Relaxed structures: HfWO4

Biaxial strain was applied to HfWO4 in the (001) plane. Positive strain is tensile. The atoms and the rest of the lattice relaxed, so that the only stress is the imposed one.

HfWO4 (P4/nmm), -1% biaxial strain in the (001) plane, relaxed in r2SCAN (VASP):
{"group": "P4/nmm", "origin": 2, "cell": {"a": 3.513, "c": 9.853}, "sites": [["Hf", "2c", 0.25, 0.25, 0.128], ["O", "2a", 0.25, 0.75, 0], ["O", "2b", 0.25, 0.75, 0.5], ["O", "4f", 0.25, 0.75, 0.2569], ["W", "2c", 0.25, 0.25, 0.6217]]}

HfWO4 (P4/nmm), -1% biaxial strain in the (001) plane, relaxed in PBEsol (VASP):
{"group": "P4/nmm", "origin": 2, "cell": {"a": 3.498, "c": 9.828}, "sites": [["Hf", "2c", 0.25, 0.25, 0.1279], ["O", "2a", 0.25, 0.75, 0], ["O", "2b", 0.25, 0.75, 0.5], ["O", "4f", 0.25, 0.75, 0.2574], ["W", "2c", 0.25, 0.25, 0.622]]}

HfWO4 (P4/nmm), +1% biaxial strain in the (001) plane, relaxed in r2SCAN (VASP):
{"group": "P4/nmm", "origin": 2, "cell": {"a": 3.584, "c": 9.745}, "sites": [["Hf", "2c", 0.25, 0.25, 0.1284], ["O", "2a", 0.25, 0.75, 0], ["O", "2b", 0.25, 0.75, 0.5], ["O", "4f", 0.25, 0.75, 0.2576], ["W", "2c", 0.25, 0.25, 0.6211]]}

HfWO4 (P4/nmm), +1% biaxial strain in the (001) plane, relaxed in PBEsol (VASP):
{"group": "P4/nmm", "origin": 2, "cell": {"a": 3.569, "c": 9.707}, "sites": [["Hf", "2c", 0.25, 0.25, 0.1284], ["O", "2a", 0.25, 0.75, 0], ["O", "2b", 0.25, 0.75, 0.5], ["O", "4f", 0.25, 0.75, 0.2583], ["W", "2c", 0.25, 0.25, 0.6214]]}

HfWO4 (P4/nmm), +2% biaxial strain in the (001) plane, relaxed in r2SCAN (VASP):
{"group": "P4/nmm", "origin": 2, "cell": {"a": 3.619, "c": 9.706}, "sites": [["Hf", "2c", 0.25, 0.25, 0.1285], ["O", "2a", 0.25, 0.75, 0], ["O", "2b", 0.25, 0.75, 0.5], ["O", "4f", 0.25, 0.75, 0.2577], ["W", "2c", 0.25, 0.25, 0.6209]]}

HfWO4 (P4/nmm), +2% biaxial strain in the (001) plane, relaxed in PBEsol (VASP):
{"group": "P4/nmm", "origin": 2, "cell": {"a": 3.604, "c": 9.664}, "sites": [["Hf", "2c", 0.25, 0.25, 0.1285], ["O", "2a", 0.25, 0.75, 0], ["O", "2b", 0.25, 0.75, 0.5], ["O", "4f", 0.25, 0.75, 0.2584], ["W", "2c", 0.25, 0.25, 0.6213]]}

HfWO4 (P4/nmm), +2% biaxial strain in the (001) plane, other dimensions held, relaxed in r2SCAN (VASP):
{"group": "P4/nmm", "origin": 2, "cell": {"a": 3.619, "c": 9.793}, "sites": [["Hf", "2c", 0.25, 0.25, 0.1285], ["O", "2a", 0.25, 0.75, 0], ["O", "2b", 0.25, 0.75, 0.5], ["O", "4f", 0.25, 0.75, 0.2577], ["W", "2c", 0.25, 0.25, 0.6209]]}

HfWO4 (P4/nmm), +2% biaxial strain in the (001) plane, other dimensions held, relaxed in PBEsol (VASP):
{"group": "P4/nmm", "origin": 2, "cell": {"a": 3.604, "c": 9.759}, "sites": [["Hf", "2c", 0.25, 0.25, 0.1285], ["O", "2a", 0.25, 0.75, 0], ["O", "2b", 0.25, 0.75, 0.5], ["O", "4f", 0.25, 0.75, 0.2584], ["W", "2c", 0.25, 0.25, 0.6212]]}
